Relaxed structures: Sr2FeCuO4

Hydrostatic pressure was applied to Sr2FeCuO4. The atoms and the lattice relaxed at each pressure.

Sr2FeCuO4 (C2/m), spin-polarized, relaxed in HSE06:
{"group": "C2/m", "cell": {"a": 15.373, "b": 3.639, "c": 8.734, "beta": 91.29}, "sites": [["Cu", "4i", 0.0585, 0.5, 0.6265], ["Fe", "4i", 0.063, 0.5, 0.1187], ["O", "4i", 0.0577, 0.5, 0.3248], ["O", "4i", 0.0582, 0.5, 0.9088], ["O", "4i", 0.1787, 0.5, 0.618], ["O", "4i", 0.1789, 0.5, 0.1211], ["Sr", "4i", 0.1619, 0, 0.3909], ["Sr", "4i", 0.166, 0, 0.8561]]}

Sr2FeCuO4 (C2/m), spin-polarized, relaxed in PBEsol:
{"group": "C2/m", "cell": {"a": 15.332, "b": 3.618, "c": 8.529, "beta": 91.37}, "sites": [["Cu", "4i", 0.0586, 0.5, 0.1207], ["Fe", "4i", 0.0641, 0.5, 0.6202], ["O", "4i", 0.0567, 0.5, 0.8303], ["O", "4i", 0.0569, 0.5, 0.4064], ["O", "4i", 0.1784, 0.5, 0.1177], ["O", "4i", 0.1801, 0.5, 0.6233], ["Sr", "4i", 0.163, 0, 0.8857], ["Sr", "4i", 0.1633, 0, 0.3582]]}

Sr2FeCuO4 (C2/m), spin-polarized, relaxed in r2SCAN:
{"group": "C2/m", "cell": {"a": 15.497, "b": 3.628, "c": 8.567, "beta": 91.14}, "sites": [["Cu", "4i", 0.0591, 0.5, 0.6229], ["Fe", "4i", 0.0628, 0.5, 0.1209], ["O", "4i", 0.0562, 0.5, 0.3315], ["O", "4i", 0.0576, 0.5, 0.9063], ["O", "4i", 0.1785, 0.5, 0.6189], ["O", "4i", 0.1787, 0.5, 0.124], ["Sr", "4i", 0.1628, 0, 0.387], ["Sr", "4i", 0.165, 0, 0.8579]]}

Sr2FeCuO4 (C2/m), at 1.5 GPa, spin-polarized, relaxed in HSE06:
{"group": "C2/m", "cell": {"a": 15.422, "b": 3.586, "c": 8.612, "beta": 91.23}, "sites": [["Cu", "4i", 0.0589, 0.5, 0.1241], ["Fe", "4i", 0.0625, 0.5, 0.6199], ["O", "4i", 0.0573, 0.5, 0.8281], ["O", "4i", 0.058, 0.5, 0.4077], ["O", "4i", 0.1784, 0.5, 0.623], ["O", "4i", 0.1791, 0.5, 0.1194], ["Sr", "4i", 0.1629, 0, 0.889], ["Sr", "4i", 0.1665, 0, 0.3557]]}

Sr2FeCuO4 (C2/m), at 1.5 GPa, spin-polarized, relaxed in PBEsol:
{"group": "C2/m", "cell": {"a": 15.4, "b": 3.563, "c": 8.411, "beta": 91.23}, "sites": [["Cu", "4i", 0.0592, 0.5, 0.1195], ["Fe", "4i", 0.0637, 0.5, 0.6211], ["O", "4i", 0.0562, 0.5, 0.8338], ["O", "4i", 0.0564, 0.5, 0.4049], ["O", "4i", 0.1789, 0.5, 0.1192], ["O", "4i", 0.1796, 0.5, 0.6235], ["Sr", "4i", 0.1638, 0, 0.885], ["Sr", "4i", 0.1643, 0, 0.3589]]}

Sr2FeCuO4 (C2/m), at 1.5 GPa, spin-polarized, relaxed in r2SCAN:
{"group": "C2/m", "cell": {"a": 15.553, "b": 3.577, "c": 8.45, "beta": 91.01}, "sites": [["Cu", "4i", 0.0596, 0.5, 0.1212], ["Fe", "4i", 0.0624, 0.5, 0.622], ["O", "4i", 0.0559, 0.5, 0.8352], ["O", "4i", 0.0573, 0.5, 0.4048], ["O", "4i", 0.1783, 0.5, 0.6244], ["O", "4i", 0.1789, 0.5, 0.1201], ["Sr", "4i", 0.1638, 0, 0.886], ["Sr", "4i", 0.1657, 0, 0.3588]]}

Sr2FeCuO4 (C2/m), at 3 GPa, spin-polarized, relaxed in HSE06:
{"group": "C2/m", "cell": {"a": 15.458, "b": 3.539, "c": 8.519, "beta": 91.16}, "sites": [["Cu", "4i", 0.0593, 0.5, 0.1228], ["Fe", "4i", 0.0622, 0.5, 0.6207], ["O", "4i", 0.057, 0.5, 0.8307], ["O", "4i", 0.0577, 0.5, 0.4067], ["O", "4i", 0.178, 0.5, 0.6229], ["O", "4i", 0.1795, 0.5, 0.1204], ["Sr", "4i", 0.1636, 0, 0.8885], ["Sr", "4i", 0.1671, 0, 0.3563]]}

Sr2FeCuO4 (C2/m), at 3 GPa, spin-polarized, relaxed in PBEsol:
{"group": "C2/m", "cell": {"a": 15.456, "b": 3.515, "c": 8.305, "beta": 91.11}, "sites": [["Cu", "4i", 0.0602, 0.5, 0.6186], ["Fe", "4i", 0.0634, 0.5, 0.122], ["O", "4i", 0.0555, 0.5, 0.3371], ["O", "4i", 0.0562, 0.5, 0.9035], ["O", "4i", 0.1791, 0.5, 0.1236], ["O", "4i", 0.1796, 0.5, 0.6207], ["Sr", "4i", 0.1645, 0, 0.3841], ["Sr", "4i", 0.1651, 0, 0.8601]]}

Sr2FeCuO4 (C2/m), at 3 GPa, spin-polarized, relaxed in r2SCAN:
{"group": "C2/m", "cell": {"a": 15.599, "b": 3.533, "c": 8.352, "beta": 90.87}, "sites": [["Cu", "4i", 0.0603, 0.5, 0.1204], ["Fe", "4i", 0.0621, 0.5, 0.6229], ["O", "4i", 0.0555, 0.5, 0.8384], ["O", "4i", 0.0571, 0.5, 0.4035], ["O", "4i", 0.1779, 0.5, 0.6246], ["O", "4i", 0.1794, 0.5, 0.1213], ["Sr", "4i", 0.1645, 0, 0.8854], ["Sr", "4i", 0.1663, 0, 0.3597]]}

Sr2FeCuO4 (C2/m), at 4.5 GPa, spin-polarized, relaxed in HSE06:
{"group": "C2/m", "cell": {"a": 15.487, "b": 3.496, "c": 8.439, "beta": 91.08}, "sites": [["Cu", "4i", 0.0596, 0.5, 0.1217], ["Fe", "4i", 0.062, 0.5, 0.6213], ["O", "4i", 0.0567, 0.5, 0.8328], ["O", "4i", 0.0574, 0.5, 0.4057], ["O", "4i", 0.1777, 0.5, 0.623], ["O", "4i", 0.1798, 0.5, 0.1212], ["Sr", "4i", 0.1642, 0, 0.8879], ["Sr", "4i", 0.1675, 0, 0.357]]}

Sr2FeCuO4 (C2/m), at 4.5 GPa, spin-polarized, relaxed in PBEsol:
{"group": "C2/m", "cell": {"a": 15.502, "b": 3.472, "c": 8.217, "beta": 90.99}, "sites": [["Cu", "4i", 0.0609, 0.5, 0.118], ["Fe", "4i", 0.0632, 0.5, 0.6227], ["O", "4i", 0.0549, 0.5, 0.8398], ["O", "4i", 0.0558, 0.5, 0.4022], ["O", "4i", 0.1788, 0.5, 0.6236], ["O", "4i", 0.1801, 0.5, 0.1217], ["Sr", "4i", 0.1651, 0, 0.8834], ["Sr", "4i", 0.1657, 0, 0.361]]}
